Relaxed structures: Cs2NaIrCl6

In Cs2NaIrCl6, every Na atom was replaced by Li or Ag. Each began in the structure of Cs2NaIrCl6, and the atoms and the lattice relaxed within its symmetry.

Cs2NaIrCl6 (P-3m1), relaxed in MS-PBEl (VASP):
{"group": "P-3m1", "cell": {"a": 7.55, "c": 6.766}, "sites": [["Cl", "6i", 0.1479, 0.2959, 0.2959], ["Cs", "2d", "1/3", "2/3", 0.6999], ["Ir", "1b", 0, 0, 0.5], ["Na", "1a", 0, 0, 0]]}

Cs2LiIrCl6 (P-3m1), relaxed in PBEsol (our DFT code):
{"group": "P-3m1", "cell": {"a": 7.125, "c": 6.03}, "sites": [["Cl", "6i", 0.1543, 0.3085, 0.2723], ["Cs", "2d", "1/3", "2/3", 0.7365], ["Ir", "1b", 0, 0, 0.5], ["Li", "1a", 0, 0, 0]]}

Cs2AgIrCl6 (P-3m1), relaxed in PBEsol (our DFT code):
{"group": "P-3m1", "cell": {"a": 7.113, "c": 6.642}, "sites": [["Ag", "1a", 0, 0, 0], ["Cl", "6i", 0.1542, 0.3084, 0.2918], ["Cs", "2d", "1/3", "2/3", 0.7077], ["Ir", "1b", 0, 0, 0.5]]}

Cs2AgIrCl6 (P-3m1), relaxed in MS-PBEl (VASP):
{"group": "P-3m1", "cell": {"a": 7.506, "c": 6.87}, "sites": [["Ag", "1a", 0, 0, 0], ["Cl", "6i", 0.1476, 0.2951, 0.2965], ["Cs", "2d", "1/3", "2/3", 0.7042], ["Ir", "1b", 0, 0, 0.5]]}
